Relaxed structures: B2NP

In B2NP, every P atom was replaced by As or Sb. Each began in the structure of B2NP, and the atoms and the lattice relaxed within its symmetry.

B2NP (P-6m2), unstable to distortion according to a learned potential, relaxed in rev-vdW-DF2 (VASP):
{"group": "P-6m2", "cell": {"a": 2.92, "c": 7.127}, "sites": [["B", "1b", 0, 0, 0.5], ["B", "1e", "2/3", "1/3", 0], ["N", "1a", 0, 0, 0], ["P", "1d", "1/3", "2/3", 0.5]]}

B2NAs (P-6m2), unstable to distortion according to a learned potential, relaxed in rev-vdW-DF2 (VASP):
{"group": "P-6m2", "cell": {"a": 3.054, "c": 7.233}, "sites": [["As", "1d", "1/3", "2/3", 0.5], ["B", "1b", 0, 0, 0.5], ["B", "1e", "2/3", "1/3", 0], ["N", "1a", 0, 0, 0]]}

B2NSb (P-6m2), unstable to distortion according to a learned potential, relaxed in rev-vdW-DF2 (VASP) (doubtful):
{"group": "P-6m2", "cell": {"a": 3.365, "c": 7.339}, "sites": [["B", "1b", 0, 0, 0.5], ["B", "1e", "2/3", "1/3", 0], ["N", "1a", 0, 0, 0], ["Sb", "1d", "1/3", "2/3", 0.5]]}

B2NAs (P-6m2), held on the lattice of B2NP, relaxed in rev-vdW-DF2 (VASP):
{"group": "P-6m2", "cell": {"a": 2.92, "c": 7.128}, "sites": [["As", "1d", "1/3", "2/3", 0.5], ["B", "1b", 0, 0, 0.5], ["B", "1e", "2/3", "1/3", 0], ["N", "1a", 0, 0, 0]]}
